Crystal record: Mg2SnBeSe4 (C2/m)

Mg2SnBeSe4 was modelled from Mg2SnZnSe4 (C2/m; itself made from MgZnO2 by substitution) by replacing Zn by Be.

Method
We optimised the atoms and lattice with plane-wave r2SCAN in VASP, keeping the symmetry. We then ran G0W0@r2SCAN (VASP) on the result. For comparison we relaxed it with PBEsol (VASP).

Computing times, on virtual CPUs of a shared Intel Xeon server
Method | k-points | One run
r2SCAN (VASP) | 6×6×4 | not given
r2SCAN (GPAW) | 6×6×4 | 9.8 min on 4 CPUs
PBEsol (VASP) | 6×6×4 | not given
TPSS (VASP) | 6×6×4 | not given
MS1 (VASP) | 6×6×4 | not given
r2SCANh (VASP) | 4×4×2 | not given
HSE06 (VASP) | 4×4×2 | not given
G0W0@r2SCAN (VASP) | 4×4×2 | not given
One run is the wall time to compute the 8-atom cell from scratch, at fixed geometry with those k-points, plus any analysis of its bands, orbitals and charges, which differs between methods.

A machine-learned potential finds that this structure, once disturbed, distorts and gains at least 109 meV per atom. The G0W0@r2SCAN k-mesh misses a band edge, which was reached by a step of 0.10 eV along the r2SCAN bands.

Properties
Property | r2SCAN | G0W0@r2SCAN | PBEsol
Band gap (eV) | 0.47 | 0.82 | 0.16
Formation energy (eV/atom) | −0.789 | n/a | −0.712
Volume per atom (Å³) | 20.94 | n/a | 20.45
Harmonic-mean electron mass (m_e) | 0.379 | n/a | n/a
Harmonic-mean hole mass (m_e) | 0.44 | n/a | n/a

In r2SCAN the gap is indirect; the valence edge is mainly Se p and Sn s.

Stability
At 0 K, the machine-learned potential PET-OMat-S+D3(BJ) finds it unstable, with imaginary vibration at the zone centre (down to 171i cm⁻¹).

Structure
data_Mg2SnBeSe4
_symmetry_space_group_name_H-M 'C2/m'
_symmetry_Int_Tables_number 12
_cell_length_a 12.91
_cell_length_b 3.858
_cell_length_c 6.839
_cell_angle_alpha 90
_cell_angle_beta 100.51
_cell_angle_gamma 90
loop_
_atom_site_label
_atom_site_fract_x
_atom_site_fract_y
_atom_site_fract_z
Mg1 0.2408 0 0.2516
Be1 0 0 0.5
Se1 0.3827 0 0.597
Se2 0.1347 0 0.8496
Sn1 0 0.5 0